PbZnSe2 (Cm)

The starting structure is that of InSe (C2/m), with In replaced by equal parts of Zn and Pb in one ordered arrangement.

How was it computed?
We optimised the atoms and lattice with plane-wave r2SCAN+rVV10 in VASP, keeping the symmetry. We then ran the hybrid HSE06@PBE (GPAW) on the result. For comparison we relaxed it with rev-vdW-DF2 (VASP).

Computing times, on virtual CPUs of a shared Intel Xeon server
Method | k-points | One run
r2SCAN+rVV10 (VASP) | 7×7×6 | not given
rev-vdW-DF2 (VASP) | 7×7×6 | not given
mBJ (VASP) | 7×7×6 | not given
HSE06@PBE (GPAW) | 4×4×4 | 2.5 min on 2 CPUs
One run is the wall time to compute the 4-atom cell from scratch, at fixed geometry with those k-points, plus any analysis of its bands, orbitals and charges, which differs between methods.

A machine-learned potential finds that this structure, once disturbed, distorts and gains at least 27 meV per atom. Spin-orbit coupling is left out of the properties listed below, though the crystal holds Pb.

What does the calculation predict?
Property | Method and value
Band gap (eV) | r2SCAN+rVV10 gives 0.86, HSE06@PBE gives 0.99, rev-vdW-DF2 gives 0.56
Formation energy (eV/atom) | r2SCAN+rVV10 gives −0.539, rev-vdW-DF2 gives −0.433
Volume per atom (Å³) | r2SCAN+rVV10 gives 27.75, rev-vdW-DF2 gives 27.85
Harmonic-mean electron mass (m_e) | r2SCAN+rVV10 gives 0.175, rev-vdW-DF2 gives 0.153
Harmonic-mean hole mass (m_e) | r2SCAN+rVV10 gives 0.33, rev-vdW-DF2 gives 0.29

In r2SCAN+rVV10 the gap is indirect; the valence edge is mainly Se p and Pb s; the conduction edge is mainly Pb p.

Where are the atoms?
The crystal is monoclinic (Cm). Its primitive cell in JSON:
{"lattice_angstrom": [[5.8357, -2.0264, 1.078], [5.8357, 2.0264, 1.078], [-1.0104, 0.0, 4.5062]], "species": ["Zn", "Se", "Se", "Pb"], "fractional": [[0.8324, 0.8324, 0.9142], [0.6515, 0.6515, 0.6785], [0.3832, 0.3832, 0.1696], [0.133, 0.133, 0.2377]]}